Relaxed structures: MoRuCoSi3

In MoRuCoSi3, every Mo atom was replaced by V or W. Each began in the structure of MoRuCoSi3, and the atoms and the lattice relaxed within its symmetry.

MoRuCoSi3 (Pmm2), relaxed in PBEsol (GPAW):
{"group": "Pmm2", "cell": {"a": 3.852, "b": 3.94, "c": 5.704}, "sites": [["Co", "1a", 0, 0, 0.0014], ["Mo", "1c", 0.5, 0, 0.2444], ["Ru", "1d", 0.5, 0.5, 0.4969], ["Si", "1b", 0, 0.5, 0.2271], ["Si", "1b", 0, 0.5, 0.7666], ["Si", "1c", 0.5, 0, 0.7635]]}

VRuCoSi3 (Pmm2), unstable to distortion according to a learned potential, relaxed in PBEsol (GPAW):
{"group": "Pmm2", "cell": {"a": 3.777, "b": 3.858, "c": 5.742}, "sites": [["Co", "1a", 0, 0, 0.0012], ["Ru", "1d", 0.5, 0.5, 0.4946], ["Si", "1b", 0, 0.5, 0.2254], ["Si", "1b", 0, 0.5, 0.7713], ["Si", "1c", 0.5, 0, 0.7647], ["V", "1c", 0.5, 0, 0.2427]]}

WRuCoSi3 (Pmm2), relaxed in PBEsol (GPAW):
{"group": "Pmm2", "cell": {"a": 3.872, "b": 3.938, "c": 5.713}, "sites": [["Co", "1a", 0, 0, 0.0015], ["Ru", "1d", 0.5, 0.5, 0.4968], ["Si", "1b", 0, 0.5, 0.2289], ["Si", "1b", 0, 0.5, 0.7652], ["Si", "1c", 0.5, 0, 0.7648], ["W", "1c", 0.5, 0, 0.2428]]}
